Relaxed structures: NbRh

In NbRh, a fraction x of the Rh atoms was replaced by Co. Every composition used one cell of 12 atoms with 6 of these sites, and the atoms and the lattice relaxed.

Nb3CoRh2 (C2/m), relaxed in PBEsol (VASP):
{"group": "C2/m", "cell": {"a": 9.53, "b": 5.567, "c": 7.355, "beta": 114.36}, "sites": [["Co", "4i", 0.2134, 0.5, 0.6734], ["Nb", "4e", 0.25, 0.25, 0], ["Nb", "8j", 0.0505, 0.2514, 0.3437], ["Rh", "2a", 0, 0, 0], ["Rh", "2b", 0, 0.5, 0], ["Rh", "4i", 0.2128, 0, 0.6701]]}

Nb3Co2Rh (Cm), relaxed in PBEsol (VASP):
{"group": "Cm", "cell": {"a": 9.383, "b": 5.524, "c": 7.213, "beta": 114.04}, "sites": [["Co", "2a", 0.2119, 0.5, 0.6715], ["Co", "2a", 0.2129, 0, 0.6701], ["Co", "2a", 0.2871, 0, 0.3284], ["Co", "2a", 0.4981, 0, 0.0017], ["Nb", "4b", 0.0545, 0.2514, 0.3484], ["Nb", "4b", 0.2506, 0.2472, 0.99], ["Nb", "4b", 0.4447, 0.2446, 0.662], ["Rh", "2a", 0.0036, 0, 0.006], ["Rh", "2a", 0.2866, 0.5, 0.3215]]}

Nb6Co5Rh (C2/m), unstable to distortion according to a learned potential, relaxed in PBEsol (VASP):
{"group": "C2/m", "cell": {"a": 9.291, "b": 5.504, "c": 7.132, "beta": 113.61}, "sites": [["Co", "2b", 0, 0.5, 0], ["Co", "4i", 0.212, 0.5, 0.6736], ["Co", "4i", 0.2133, 0, 0.6774], ["Nb", "4e", 0.25, 0.25, 0], ["Nb", "8j", 0.0596, 0.2528, 0.3473], ["Rh", "2a", 0, 0, 0]]}
